Relaxed structures: VGe2Sb

Biaxial strain was applied to VGe2Sb in the (0001) plane. Positive strain is tensile. Indices refer to the conventional cell of the ordered crystal (R3m). The atoms and the rest of the lattice relaxed, so that the only stress is the imposed one.

VGe2Sb (R3m), +1.2% biaxial strain in the (0001) plane, relaxed in PBEsol (GPAW):
{"group": "R3m", "cell": {"a": 3.679, "c": 19.917}, "sites": [["Ge", "3a", 0, 0, 0.1837], ["Ge", "3a", 0, 0, 0.5885], ["Sb", "3a", 0, 0, 0.0298], ["V", "3a", 0, 0, 0.448]]}

VGe2Sb (R3m), +2.4% biaxial strain in the (0001) plane, relaxed in PBEsol (GPAW):
{"group": "R3m", "cell": {"a": 3.723, "c": 19.757}, "sites": [["Ge", "3a", 0, 0, 0.1834], ["Ge", "3a", 0, 0, 0.588], ["Sb", "3a", 0, 0, 0.0303], ["V", "3a", 0, 0, 0.4483]]}

VGe2Sb (R3m), +3.6% biaxial strain in the (0001) plane, relaxed in PBEsol (GPAW):
{"group": "R3m", "cell": {"a": 3.767, "c": 19.615}, "sites": [["Ge", "3a", 0, 0, 0.1832], ["Ge", "3a", 0, 0, 0.5875], ["Sb", "3a", 0, 0, 0.0308], ["V", "3a", 0, 0, 0.4485]]}

VGe2Sb (R3m), +3.6% biaxial strain in the (0001) plane, other dimensions held, relaxed in PBEsol (GPAW):
{"group": "R3m", "cell": {"a": 3.767, "c": 20.087}, "sites": [["Ge", "3a", 0, 0, 0.1827], ["Ge", "3a", 0, 0, 0.5864], ["Sb", "3a", 0, 0, 0.0329], ["V", "3a", 0, 0, 0.448]]}
